Relaxed structures: InSb

The amount of Mn in InSb was varied, by putting it in place of one In atom (site 1 of 2) in cells of 24 and 12 atoms. In each cell the atoms and the lattice relaxed.

Mn substituting for In (site 1 of 2) in InSb (Cmcm), 8.33% Mn, spin-polarized, relaxed in r2SCAN:
24
Lattice="6.0691 0 0 0 -6.0986 0 -3.0346 3.0493 -18.4238" pbc="T T T"
Sb 3.035 -2.913 -17.086
Sb 0 0.144 -17.005
In 0 -2.906 -16.806
In 3.035 0.136 -16.808
In 3.035 -3.22 -13.858
Sb 0 -3.205 -13.819
In 0 -0.171 -13.778
Sb 3.035 -0.156 -13.816
In 0 -2.914 -10.827
In 3.035 0.144 -10.83
Sb 3.035 -2.905 -10.631
Sb 0 0.136 -10.549
Sb 3.035 -3.256 -7.808
Sb 0 -0.241 -7.706
In 0 -3.298 -7.53
In 3.035 -0.205 -7.548
Sb 0 -2.71 -4.606
In 3.035 -2.704 -4.606
Mn 0 0.329 -4.606
Sb 3.035 0.322 -4.606
In 0 -3.298 -1.682
In 3.035 -0.205 -1.664
Sb 0 -0.241 -1.506
Sb 3.035 -3.256 -1.404

Mn substituting for In (site 1 of 2) in InSb (Cmcm), 8.33% Mn, spin-polarized, relaxed in PBEsol:
24
Lattice="5.9884 0 0 0 -6.1433 0 -2.9942 3.0716 -17.2892" pbc="T T T"
Sb 2.994 -2.499 -16.119
Sb 0 0.592 -15.984
In 2.994 0.587 -15.886
In 0 -2.455 -15.782
In 2.994 -3.283 -13.05
Sb 2.994 -0.207 -12.997
Sb 0 -3.278 -12.937
In 0 -0.212 -12.884
In 2.994 0.616 -10.152
In 0 -2.485 -10.047
Sb 2.994 -2.48 -9.95
Sb 0 0.573 -9.815
Sb 2.994 -3.703 -7.275
In 2.994 -0.625 -7.153
In 0 -3.888 -7.03
Sb 0 -0.767 -7.03
Sb 0 -2.599 -4.322
In 2.994 -2.598 -4.322
Mn 0 0.391 -4.322
Sb 2.994 0.445 -4.322
In 0 -3.888 -1.615
Sb 0 -0.767 -1.615
In 2.994 -0.625 -1.492
Sb 2.994 -3.703 -1.37

Mn substituting for In (site 1 of 2) in InSb (Cmcm), 16.7% Mn, spin-polarized, relaxed in r2SCAN:
12
Lattice="2.9965 -3.0529 0 2.9965 3.0529 0 0 0 18.2613" pbc="T T T"
Sb 2.996 -2.804 1.307
In 2.996 0.252 1.59
Sb 2.996 -0.214 4.565
In 2.996 2.819 4.565
In 2.996 0.252 7.54
Sb 2.996 -2.804 7.824
Sb 2.996 2.683 10.636
In 2.996 -0.391 10.889
Mn 2.996 -2.584 13.696
Sb 2.996 0.5 13.696
In 2.996 -0.391 16.503
Sb 2.996 2.683 16.756

Mn substituting for In (site 1 of 2) in InSb (Cmcm), 16.7% Mn, spin-polarized, relaxed in PBEsol (doubtful: it relaxed to a cell whose proportions differ from the given one's by over 8%):
12
Lattice="2.9722 -3.0793 0 2.9722 3.0793 0 0 0 16.9264" pbc="T T T"
Sb 2.972 -2.452 1.167
In 2.972 0.677 1.394
Sb 2.972 -0.299 4.232
In 2.972 2.79 4.232
In 2.972 0.677 7.069
Sb 2.972 -2.452 7.297
In 2.972 -0.773 9.956
Sb 2.972 2.352 10.084
Mn 2.972 -2.586 12.695
Sb 2.972 0.488 12.695
Sb 2.972 2.352 15.306
In 2.972 -0.773 15.434

Mn substituting for In (site 1 of 2) in InSb (Cmcm), 16.7% Mn, spin-polarized, relaxed in HSE06:
12
Lattice="2.9837 -3.0691 0 2.9837 3.0691 0 0 0 18.0653" pbc="T T T"
Sb 2.984 -2.704 1.291
In 2.984 0.374 1.586
Sb 2.984 -0.325 4.516
In 2.984 2.72 4.516
In 2.984 0.374 7.446
Sb 2.984 -2.704 7.742
Sb 2.984 2.613 10.485
In 2.984 -0.481 10.783
Mn 2.984 -2.548 13.549
Sb 2.984 0.548 13.549
In 2.984 -0.481 16.315
Sb 2.984 2.613 16.613
